Relaxed structures: SrCuPbO4

In SrCuPbO4, every Sr atom was replaced by Ca or Ba. Each began in the structure of SrCuPbO4, and the atoms and the lattice relaxed within its symmetry.

BaCuPbO4 (I4mm), held on the lattice of SrCuPbO4, relaxed in PBEsol (VASP):
{"group": "I4mm", "cell": {"a": 3.823, "c": 12.16}, "sites": [["Ba", "2a", 0, 0, 0.3538], ["Cu", "2a", 0, 0, 0.9979], ["O", "2a", 0, 0, 0.1536], ["O", "2a", 0, 0, 0.8338], ["O", "4b", 0, 0.5, 0.0106], ["Pb", "2a", 0, 0, 0.6395]]}
